Relaxed structures: Zr2PbC

In Zr2PbC, every Pb atom was replaced by Si, Ge or Cd. Each began in the structure of Zr2PbC, and the atoms and the lattice relaxed within its symmetry.

Zr2PbC (P63/mmc), relaxed in r2SCAN (our DFT code):
{"group": "P6_3/mmc", "cell": {"a": 3.408, "c": 14.853}, "sites": [["C", "2a", 0, 0, 0], ["Pb", "2c", "1/3", "2/3", 0.25], ["Zr", "4f", "1/3", "2/3", 0.5822]]}

Zr2PbC (P63/mmc), relaxed in PBEsol (our DFT code):
{"group": "P6_3/mmc", "cell": {"a": 3.37, "c": 14.783}, "sites": [["C", "2a", 0, 0, 0], ["Pb", "2c", "1/3", "2/3", 0.25], ["Zr", "4f", "1/3", "2/3", 0.5824]]}

Zr2PbC (P63/mmc), relaxed in BEEF-vdW (VASP):
{"group": "P6_3/mmc", "cell": {"a": 3.414, "c": 15.027}, "sites": [["C", "2a", 0, 0, 0], ["Pb", "2c", "1/3", "2/3", 0.25], ["Zr", "4f", "1/3", "2/3", 0.5812]]}

Zr2PbC (P63/mmc), relaxed in r2SCAN+SOC (our DFT code):
{"group": "P6_3/mmc", "cell": {"a": 3.41, "c": 14.776}, "sites": [["C", "2a", 0, 0, 0], ["Pb", "2c", "1/3", "2/3", 0.25], ["Zr", "4f", "1/3", "2/3", 0.5825]]}

Zr2PbC (P63/mmc), relaxed in HSE06 (our DFT code):
{"group": "P6_3/mmc", "cell": {"a": 3.393, "c": 14.755}, "sites": [["C", "2a", 0, 0, 0], ["Pb", "2c", "1/3", "2/3", 0.25], ["Zr", "4f", "1/3", "2/3", 0.5825]]}

Zr2SiC (P63/mmc), relaxed in r2SCAN (our DFT code):
{"group": "P6_3/mmc", "cell": {"a": 3.323, "c": 13.562}, "sites": [["C", "2a", 0, 0, 0], ["Si", "2c", "1/3", "2/3", 0.25], ["Zr", "4f", "1/3", "2/3", 0.5951]]}

Zr2SiC (P63/mmc), relaxed in PBEsol (our DFT code):
{"group": "P6_3/mmc", "cell": {"a": 3.283, "c": 13.534}, "sites": [["C", "2a", 0, 0, 0], ["Si", "2c", "1/3", "2/3", 0.25], ["Zr", "4f", "1/3", "2/3", 0.5948]]}

Zr2SiC (P63/mmc), relaxed in BEEF-vdW (VASP):
{"group": "P6_3/mmc", "cell": {"a": 3.318, "c": 13.598}, "sites": [["C", "2a", 0, 0, 0], ["Si", "2c", "1/3", "2/3", 0.25], ["Zr", "4f", "1/3", "2/3", 0.5952]]}

Zr2SiC (P63/mmc), relaxed in r2SCAN+SOC (our DFT code):
{"group": "P6_3/mmc", "cell": {"a": 3.323, "c": 13.561}, "sites": [["C", "2a", 0, 0, 0], ["Si", "2c", "1/3", "2/3", 0.25], ["Zr", "4f", "1/3", "2/3", 0.5951]]}

Zr2SiC (P63/mmc), relaxed in HSE06 (our DFT code):
{"group": "P6_3/mmc", "cell": {"a": 3.299, "c": 13.577}, "sites": [["C", "2a", 0, 0, 0], ["Si", "2c", "1/3", "2/3", 0.25], ["Zr", "4f", "1/3", "2/3", 0.5942]]}

Zr2GeC (P63/mmc), relaxed in PBEsol (our DFT code):
{"group": "P6_3/mmc", "cell": {"a": 3.299, "c": 13.685}, "sites": [["C", "2a", 0, 0, 0], ["Ge", "2c", "1/3", "2/3", 0.25], ["Zr", "4f", "1/3", "2/3", 0.5928]]}

Zr2GeC (P63/mmc), relaxed in BEEF-vdW (VASP):
{"group": "P6_3/mmc", "cell": {"a": 3.337, "c": 13.833}, "sites": [["C", "2a", 0, 0, 0], ["Ge", "2c", "1/3", "2/3", 0.25], ["Zr", "4f", "1/3", "2/3", 0.5924]]}

Zr2GeC (P63/mmc), relaxed in r2SCAN+SOC (our DFT code):
{"group": "P6_3/mmc", "cell": {"a": 3.343, "c": 13.687}, "sites": [["C", "2a", 0, 0, 0], ["Ge", "2c", "1/3", "2/3", 0.25], ["Zr", "4f", "1/3", "2/3", 0.5931]]}

Zr2GeC (P63/mmc), relaxed in HSE06 (our DFT code):
{"group": "P6_3/mmc", "cell": {"a": 3.316, "c": 13.758}, "sites": [["C", "2a", 0, 0, 0], ["Ge", "2c", "1/3", "2/3", 0.25], ["Zr", "4f", "1/3", "2/3", 0.5919]]}

Zr2CdC (P63/mmc), relaxed in PBEsol (our DFT code):
{"group": "P6_3/mmc", "cell": {"a": 3.297, "c": 15.123}, "sites": [["C", "2a", 0, 0, 0], ["Cd", "2c", "1/3", "2/3", 0.25], ["Zr", "4f", "1/3", "2/3", 0.5823]]}

Zr2CdC (P63/mmc), relaxed in BEEF-vdW (VASP):
{"group": "P6_3/mmc", "cell": {"a": 3.34, "c": 15.435}, "sites": [["C", "2a", 0, 0, 0], ["Cd", "2c", "1/3", "2/3", 0.25], ["Zr", "4f", "1/3", "2/3", 0.581]]}

Zr2CdC (P63/mmc), relaxed in r2SCAN+SOC (our DFT code):
{"group": "P6_3/mmc", "cell": {"a": 3.332, "c": 15.27}, "sites": [["C", "2a", 0, 0, 0], ["Cd", "2c", "1/3", "2/3", 0.25], ["Zr", "4f", "1/3", "2/3", 0.5821]]}

Zr2CdC (P63/mmc), relaxed in HSE06 (our DFT code):
{"group": "P6_3/mmc", "cell": {"a": 3.321, "c": 15.36}, "sites": [["C", "2a", 0, 0, 0], ["Cd", "2c", "1/3", "2/3", 0.25], ["Zr", "4f", "1/3", "2/3", 0.581]]}

Zr2GeC (P63/mmc), held on the lattice of Zr2PbC, relaxed in r2SCAN (our DFT code):
{"group": "P6_3/mmc", "cell": {"a": 3.408, "c": 14.852}, "sites": [["C", "2a", 0, 0, 0], ["Ge", "2c", "1/3", "2/3", 0.25], ["Zr", "4f", "1/3", "2/3", 0.5877]]}

Zr2GeC (P63/mmc), held on the lattice of Zr2PbC, relaxed in PBEsol (our DFT code):
{"group": "P6_3/mmc", "cell": {"a": 3.37, "c": 14.783}, "sites": [["C", "2a", 0, 0, 0], ["Ge", "2c", "1/3", "2/3", 0.25], ["Zr", "4f", "1/3", "2/3", 0.5877]]}

Zr2GeC (P63/mmc), held on the lattice of Zr2PbC, relaxed in BEEF-vdW (VASP):
{"group": "P6_3/mmc", "cell": {"a": 3.413, "c": 15.031}, "sites": [["C", "2a", 0, 0, 0], ["Ge", "2c", "1/3", "2/3", 0.25], ["Zr", "4f", "1/3", "2/3", 0.5867]]}

Zr2GeC (P63/mmc), held on the lattice of Zr2PbC, relaxed in r2SCAN+SOC (our DFT code):
{"group": "P6_3/mmc", "cell": {"a": 3.41, "c": 14.776}, "sites": [["C", "2a", 0, 0, 0], ["Ge", "2c", "1/3", "2/3", 0.25], ["Zr", "4f", "1/3", "2/3", 0.588]]}

Zr2GeC (P63/mmc), held on the lattice of Zr2PbC, relaxed in HSE06 (our DFT code):
{"group": "P6_3/mmc", "cell": {"a": 3.394, "c": 14.753}, "sites": [["C", "2a", 0, 0, 0], ["Ge", "2c", "1/3", "2/3", 0.25], ["Zr", "4f", "1/3", "2/3", 0.5872]]}
